Relaxed structures: MgCdZn3S5

In MgCdZn3S5, every S atom was replaced by Se or Te. Each began in the structure of MgCdZn3S5, and the atoms and the lattice relaxed within its symmetry.

MgCdZn3Te5 (R3m), relaxed in PBEsol (VASP):
{"group": "R3m", "cell": {"a": 4.388, "c": 54.389}, "sites": [["Cd", "3a", 0, 0, 0.7348], ["Mg", "3a", 0, 0, 0.2663], ["Te", "3a", 0, 0, 0.0479], ["Te", "3a", 0, 0, 0.3177], ["Te", "3a", 0, 0, 0.5168], ["Te", "3a", 0, 0, 0.7862], ["Te", "3a", 0, 0, 0.9137], ["Zn", "3a", 0, 0, 0.4682], ["Zn", "3a", 0, 0, 0.8654], ["Zn", "3a", 0, 0, 0.9997]]}

MgCdZn3Se5 (R3m), held on the lattice of MgCdZn3S5, relaxed in PBEsol (VASP):
{"group": "R3m", "cell": {"a": 3.885, "c": 48.077}, "sites": [["Cd", "3a", 0, 0, 0.7355], ["Mg", "3a", 0, 0, 0.266], ["Se", "3a", 0, 0, 0.0464], ["Se", "3a", 0, 0, 0.3167], ["Se", "3a", 0, 0, 0.5176], ["Se", "3a", 0, 0, 0.7873], ["Se", "3a", 0, 0, 0.9143], ["Zn", "3a", 0, 0, 0.4689], ["Zn", "3a", 0, 0, 0.8658], ["Zn", "3a", 0, 0, 0.998]]}
